Relaxed structures: RbIrTe2

Films of RbIrTe2 with (11-20) faces were cut to different thicknesses. Each has the bulk's composition, and bare surfaces. Indices refer to the conventional cell of the ordered crystal (R-3m). The in-plane lattice was held at the bulk's, and all atoms relaxed.

RbIrTe2 (R-3m), relaxed in PBEsol (GPAW):
{"group": "R-3m", "cell": {"a": 4.113, "c": 23.377}, "sites": [["Ir", "3b", 0, 0, 0.5], ["Rb", "3a", 0, 0, 0], ["Te", "6c", 0, 0, 0.2197]]}

The (11-20) surface of RbIrTe2 (R-3m), 4.1 Å film, relaxed in r2SCAN (VASP):
8
Lattice="8.3267 0.0442 0 -2.0893 6.8497 0 0 0 15.0609" pbc="T T F"
Te 2.398 1.349 6.196
Rb -1.045 3.425 6.202
Te 3.84 5.545 6.196
Ir 4.163 0.022 7.54
Ir 3.119 3.447 7.521
Rb 0 0 8.859
Te 4.884 2.12 8.865
Te 1.353 4.774 8.865

The (11-20) surface of RbIrTe2 (R-3m), 4.1 Å film, relaxed in PBEsol (GPAW):
8
Lattice="8.1461 0.0024 0 -2.0782 6.8133 0 0 0 15.0609" pbc="T T F"
Te 2.33 1.323 6.201
Rb -1.039 3.407 6.244
Te 3.738 5.492 6.201
Ir 4.073 0.001 7.542
Ir 3.034 3.408 7.519
Rb 0 0 8.817
Te 4.777 2.086 8.86
Te 1.291 4.73 8.86

The (11-20) surface of RbIrTe2 (R-3m), 6.2 Å film, relaxed in r2SCAN (VASP):
12
Lattice="8.3267 0.0442 0 -2.0893 6.8497 0 0 0 17.1218" pbc="T T F"
Rb -1.045 3.425 5.829
Te 2.355 1.842 6.498
Te 3.883 5.052 6.498
Ir 4.163 0.022 6.847
Rb 0 0 8.561
Te 5.088 1.704 8.561
Ir 3.119 3.447 8.561
Te 1.149 5.19 8.561
Ir 4.163 0.022 10.275
Te 2.355 1.842 10.624
Te 3.883 5.052 10.624
Rb -1.045 3.425 11.293

The (11-20) surface of RbIrTe2 (R-3m), 6.2 Å film, relaxed in PBEsol (GPAW):
12
Lattice="8.1461 0.0024 0 -2.0782 6.8133 0 0 0 17.1218" pbc="T T F"
Rb -1.039 3.407 5.854
Te 2.316 1.843 6.506
Te 3.752 4.972 6.506
Ir 4.073 0.001 6.869
Rb 0 0 8.561
Te 4.994 1.678 8.561
Ir 3.034 3.408 8.561
Te 1.074 5.138 8.561
Ir 4.073 0.001 10.253
Te 2.316 1.843 10.615
Te 3.752 4.972 10.615
Rb -1.039 3.407 11.268

The (11-20) surface of RbIrTe2 (R-3m), 8.2 Å film, relaxed in r2SCAN (VASP):
16
Lattice="8.3267 0.0442 0 -2.0893 6.8497 0 0 0 19.1827" pbc="T T F"
Rb -1.045 3.425 5.858
Te 2.345 1.841 6.482
Te 3.892 5.053 6.482
Ir 4.163 0.022 6.803
Rb 0 0 8.428
Te 5.028 1.607 8.6
Ir 3.119 3.447 8.581
Te 1.209 5.287 8.6
Ir 4.163 0.022 10.601
Te 2.254 1.862 10.583
Te 3.984 5.032 10.583
Rb -1.045 3.425 10.755
Ir 3.119 3.447 12.379
Te 4.937 1.628 12.701
Te 1.3 5.266 12.701
Rb 0 0 13.325

The (11-20) surface of RbIrTe2 (R-3m), 8.2 Å film, relaxed in PBEsol (GPAW):
16
Lattice="8.1461 0.0024 0 -2.0782 6.8133 0 0 0 19.1827" pbc="T T F"
Rb -1.039 3.407 5.93
Te 2.324 1.848 6.481
Te 3.744 4.968 6.481
Ir 4.073 0.001 6.818
Rb 0 0 8.385
Te 4.921 1.575 8.615
Ir 3.034 3.408 8.591
Te 1.147 5.241 8.615
Ir 4.073 0.001 10.591
Te 2.186 1.834 10.568
Te 3.882 4.982 10.568
Rb -1.039 3.407 10.798
Ir 3.034 3.408 12.365
Te 4.783 1.561 12.702
Te 1.284 5.255 12.702
Rb 0 0 13.252

The (11-20) surface of RbIrTe2 (R-3m), 10.3 Å film, relaxed in r2SCAN (VASP):
20
Lattice="8.3267 0.0442 0 -2.0893 6.8497 0 0 0 21.2436" pbc="T T F"
Rb -1.045 3.425 5.799
Te 2.343 1.848 6.472
Te 3.894 5.046 6.472
Ir 4.163 0.022 6.799
Rb 0 0 8.396
Te 5.005 1.6 8.598
Ir 3.119 3.447 8.592
Te 1.232 5.293 8.598
Ir 4.163 0.022 10.622
Te 2.217 1.912 10.622
Rb -1.045 3.425 10.622
Te 4.02 4.981 10.622
Te 5.005 1.6 12.646
Te 1.232 5.293 12.646
Ir 3.119 3.447 12.652
Rb 0 0 12.847
Ir 4.163 0.022 14.444
Te 2.343 1.848 14.772
Te 3.894 5.046 14.772
Rb -1.045 3.425 15.445

The (11-20) surface of RbIrTe2 (R-3m), 10.3 Å film, relaxed in PBEsol (GPAW):
20
Lattice="8.1461 0.0024 0 -2.0782 6.8133 0 0 0 21.2436" pbc="T T F"
Rb -1.039 3.407 5.875
Te 2.318 1.854 6.481
Te 3.75 4.961 6.481
Ir 4.073 0.001 6.812
Rb 0 0 8.385
Te 4.894 1.564 8.614
Ir 3.034 3.408 8.607
Te 1.174 5.252 8.614
Ir 4.073 0.001 10.622
Te 2.16 1.885 10.622
Rb -1.039 3.407 10.622
Te 3.908 4.931 10.622
Te 4.894 1.564 12.63
Ir 3.034 3.408 12.637
Te 1.174 5.252 12.63
Rb 0 0 12.859
Ir 4.073 0.001 14.431
Te 2.318 1.854 14.762
Te 3.75 4.961 14.762
Rb -1.039 3.407 15.369
